Relaxed structures: Sc4RuZn

In Sc4RuZn, a fraction x of the Zn atoms was replaced by Cu. Every composition used one cell of 12 atoms with 2 of these sites, and the atoms and the lattice relaxed.

Sc4RuZn (P4/mmm), relaxed in PBEsol (Quantum ESPRESSO):
{"group": "P4/mmm", "cell": {"a": 3.222, "c": 11.311}, "sites": [["Ru", "1a", 0, 0, 0], ["Sc", "2g", 0, 0, 0.3534], ["Sc", "2h", 0.5, 0.5, 0.1326], ["Zn", "1d", 0.5, 0.5, 0.5]]}

Sc4RuCu (P4/mmm), relaxed in r2SCAN (VASP):
{"group": "P4/mmm", "cell": {"a": 3.225, "c": 11.577}, "sites": [["Cu", "1d", 0.5, 0.5, 0.5], ["Ru", "1a", 0, 0, 0], ["Sc", "2g", 0, 0, 0.3617], ["Sc", "2h", 0.5, 0.5, 0.1317]]}

Sc4RuCu (P4/mmm), relaxed in PBEsol (Quantum ESPRESSO):
{"group": "P4/mmm", "cell": {"a": 3.184, "c": 11.402}, "sites": [["Cu", "1d", 0.5, 0.5, 0.5], ["Ru", "1a", 0, 0, 0], ["Sc", "2g", 0, 0, 0.3602], ["Sc", "2h", 0.5, 0.5, 0.133]]}
